Relaxed structures: Ga2PAs

In Ga2PAs, one As atom in 6 (site 1 of 3) was replaced by C or Se. All runs used one cell of 24 atoms, in which the atoms and the lattice relaxed.

Ga2PAs (Pm), relaxed in LDA (VASP):
{"group": "Pm", "cell": {"a": 6.743, "b": 3.892, "c": 9.519, "beta": 90.0}, "sites": [["As", "1a", 0.3364, 0, 0.4202], ["As", "1a", 0.9974, 0, 0.7468], ["As", "1b", 0.1674, 0.5, 0.0837], ["Ga", "1a", 0.3414, 0, 0.674], ["Ga", "1a", 0.6721, 0, 0.3289], ["Ga", "1a", 0.9922, 0, 0.0004], ["Ga", "1b", 0.1602, 0.5, 0.338], ["Ga", "1b", 0.5082, 0.5, 0.9996], ["Ga", "1b", 0.8255, 0.5, 0.6596], ["P", "1a", 0.6663, 0, 0.0828], ["P", "1b", 0.5033, 0.5, 0.753], ["P", "1b", 0.8296, 0.5, 0.413]]}

C substituting for As (site 1 of 3) in Ga2PAs (Pm), 1 in 6, relaxed in LDA (VASP):
24
Lattice="-6.6045 3.8197 0.0003 6.6045 3.8197 -0.0003 0.0004 -3.8197 -9.4122" pbc="T T T"
As -1.075 -1.842 -8.681
As -1.075 1.842 -8.681
P -4.4 0 -8.632
P 2.13 0 -8.616
Ga -1.041 -1.898 -6.284
Ga -1.041 1.898 -6.284
Ga 2.146 3.82 -6.325
Ga 2.129 0 -6.241
As -2.227 0 -5.427
P -5.496 1.877 -5.428
P 1.108 1.942 -5.428
As -2.193 3.82 -5.424
Ga 1 2.181 -3.071
Ga 1 5.458 -3.071
Ga -1.926 3.82 -2.976
Ga 4.343 3.82 -3.014
As 0.062 0 -2.413
C 0.03 3.82 -2.386
P -3.331 1.944 -2.337
P 3.273 1.875 -2.338
Ga 0.071 3.82 -0.398
Ga 3.244 1.938 -0.022
Ga -6.572 3.82 -0.037
Ga 3.244 5.702 -0.022

Se substituting for As (site 1 of 3) in Ga2PAs (Pm), 1 in 6, relaxed in LDA (VASP):
24
Lattice="-6.8019 3.9032 -0.0028 6.8019 3.9032 0.0028 -0.004 -3.9032 -9.5345" pbc="T T T"
Ga 3.337 -1.958 -9.527
Ga -6.736 0 -9.513
Ga 0.043 0 -9.455
Ga 3.337 1.958 -9.527
P 2.265 0 -8.764
As -1.15 -1.963 -8.742
P -4.536 0 -8.74
As -1.15 1.963 -8.742
Ga 2.226 0 -6.403
Ga 2.236 3.903 -6.387
Ga -1.088 -1.944 -6.307
Ga -1.088 1.944 -6.307
P -5.648 1.95 -5.609
P 1.154 1.953 -5.606
As -2.29 0 -5.527
As -2.29 3.903 -5.545
Ga 1.243 1.873 -3.276
Ga -5.559 2.03 -3.279
Ga -2.421 3.903 -3.144
Ga 4.48 3.903 -3.107
As 0.003 0 -2.397
Se 0.013 3.903 -2.426
P -3.422 1.941 -2.348
P 3.38 1.962 -2.345
